Relaxed structures: PdCuSn2

Films of PdCuSn2 with (010) faces were cut to different thicknesses. Each has the bulk's composition, and bare surfaces. Indices refer to the conventional cell of the ordered crystal (Pnnm). On the hexagonal axes of the simpler crystal in which Cu and Pd aren't told apart, (010) is of the type {10-10}. The in-plane lattice was held at the bulk's, and all atoms relaxed.

The (010) surface of PdCuSn2 (Pnnm), 3.5 Å film, relaxed in PBEsol (GPAW):
4
Lattice="4.1009 0 0 0 5.2659 0 0 0 15.3027" pbc="T T F"
Sn 0 3.991 6.773
Cu 2.05 0 7.651
Pd 2.05 2.633 7.651
Sn 0 1.275 8.529

The (010) surface of PdCuSn2 (Pnnm), 7.0 Å film, relaxed in PBEsol (GPAW):
8
Lattice="4.1009 0 0 0 5.2659 0 0 0 18.8273" pbc="T T F"
Sn 0 3.982 6.772
Pd 2.05 2.661 7.769
Cu 2.05 5.263 7.751
Sn 0 1.259 8.691
Sn 2.05 3.891 10.136
Pd 0 0.028 11.058
Cu 0 2.63 11.076
Sn 2.05 1.35 12.056

The (010) surface of PdCuSn2 (Pnnm), 10.6 Å film, relaxed in PBEsol (GPAW):
12
Lattice="4.1009 0 0 0 5.2659 0 0 0 22.3518" pbc="T T F"
Sn 0 3.987 6.648
Cu 2.05 0.013 7.682
Pd 2.05 2.636 7.68
Sn 0 1.265 8.769
Sn 2.05 3.899 10.021
Pd 0 0 11.176
Cu 0 2.633 11.176
Sn 2.05 1.367 12.331
Sn 0 4.001 13.582
Pd 2.05 2.63 14.672
Cu 2.05 5.253 14.669
Sn 0 1.279 15.703

The (010) surface of PdCuSn2 (Pnnm), 14.1 Å film, relaxed in PBEsol (GPAW):
16
Lattice="4.1009 0 0 0 5.2659 0 0 0 25.8764" pbc="T T F"
Sn 0 3.964 6.679
Cu 2.05 0.009 7.68
Pd 2.05 2.647 7.728
Sn 0 1.247 8.745
Sn 2.05 3.924 10.066
Pd 0 0.028 11.176
Cu 0 2.618 11.164
Sn 2.05 1.361 12.359
Sn 0 3.994 13.517
Pd 2.05 2.661 14.701
Cu 2.05 5.251 14.712
Sn 0 1.291 15.811
Sn 2.05 3.88 17.131
Pd 0 0.014 18.148
Cu 0 2.642 18.197
Sn 2.05 1.331 19.197
